Relaxed structures: Ca2Al3GaB4O14

In Ca2Al3GaB4O14, every Al atom was replaced by Sc or In. Each began in the structure of Ca2Al3GaB4O14, and the atoms and the lattice relaxed within its symmetry.

Ca2Sc3GaB4O14 (R3), relaxed in PBEsol (Quantum ESPRESSO):
{"group": "R3", "cell": {"a": 4.994, "c": 49.492}, "sites": [["B", "3a", 0, 0, 0.136], ["B", "3a", 0, 0, 0.3646], ["B", "3a", 0, 0, 0.6387], ["B", "3a", 0, 0, 0.862], ["Ca", "3a", 0, 0, 0.0018], ["Ca", "3a", 0, 0, 0.4989], ["Ga", "3a", 0, 0, 0.712], ["O", "3a", 0, 0, 0.2505], ["O", "3a", 0, 0, 0.7477], ["O", "9b", 0.0008, 0.2766, 0.6388], ["O", "9b", 0.0016, 0.2769, 0.8619], ["O", "9b", 0.0277, 0.7376, 0.3636], ["O", "9b", 0.059, 0.6702, 0.8029], ["Sc", "3a", 0, 0, 0.2124], ["Sc", "3a", 0, 0, 0.2884], ["Sc", "3a", 0, 0, 0.7854]]}

Ca2In3GaB4O14 (R3), relaxed in PBEsol (Quantum ESPRESSO):
{"group": "R3", "cell": {"a": 5.0, "c": 50.476}, "sites": [["B", "3a", 0, 0, 0.1385], ["B", "3a", 0, 0, 0.3604], ["B", "3a", 0, 0, 0.6353], ["B", "3a", 0, 0, 0.8645], ["Ca", "3a", 0, 0, 0.5014], ["Ca", "3a", 0, 0, 0.997], ["Ga", "3a", 0, 0, 0.2881], ["In", "3a", 0, 0, 0.2152], ["In", "3a", 0, 0, 0.7109], ["In", "3a", 0, 0, 0.7875], ["O", "3a", 0, 0, 0.2535], ["O", "3a", 0, 0, 0.7493], ["O", "9b", 0.0093, 0.2801, 0.139], ["O", "9b", 0.0633, 0.6773, 0.5308], ["O", "9b", 0.0648, 0.3843, 0.0267], ["O", "9b", 0.0725, 0.6963, 0.303]]}

Ca2Sc3GaB4O14 (R3), held on the lattice of Ca2Al3GaB4O14, relaxed in r2SCAN (VASP):
{"group": "R3", "cell": {"a": 4.843, "c": 47.022}, "sites": [["B", "3a", 0, 0, 0.1361], ["B", "3a", 0, 0, 0.3629], ["B", "3a", 0, 0, 0.6351], ["B", "3a", 0, 0, 0.8652], ["Ca", "3a", 0, 0, 0.5007], ["Ca", "3a", 0, 0, 0.998], ["Ga", "3a", 0, 0, 0.2886], ["O", "3a", 0, 0, 0.252], ["O", "3a", 0, 0, 0.7492], ["O", "9b", 0.0266, 0.292, 0.1363], ["O", "9b", 0.0623, 0.6844, 0.3029], ["O", "9b", 0.0672, 0.692, 0.5316], ["O", "9b", 0.0703, 0.3725, 0.0293], ["Sc", "3a", 0, 0, 0.2134], ["Sc", "3a", 0, 0, 0.7104], ["Sc", "3a", 0, 0, 0.7881]]}

Ca2Sc3GaB4O14 (R3), held on the lattice of Ca2Al3GaB4O14, relaxed in PBEsol (Quantum ESPRESSO):
{"group": "R3", "cell": {"a": 4.839, "c": 46.972}, "sites": [["B", "3a", 0, 0, 0.1362], ["B", "3a", 0, 0, 0.3628], ["B", "3a", 0, 0, 0.6352], ["B", "3a", 0, 0, 0.8649], ["Ca", "3a", 0, 0, 0.5006], ["Ca", "3a", 0, 0, 0.9983], ["Ga", "3a", 0, 0, 0.2886], ["O", "3a", 0, 0, 0.2519], ["O", "3a", 0, 0, 0.7493], ["O", "9b", 0.0255, 0.2928, 0.1364], ["O", "9b", 0.0588, 0.6803, 0.3029], ["O", "9b", 0.0648, 0.69, 0.5313], ["O", "9b", 0.0678, 0.3721, 0.0293], ["Sc", "3a", 0, 0, 0.2133], ["Sc", "3a", 0, 0, 0.7106], ["Sc", "3a", 0, 0, 0.7882]]}
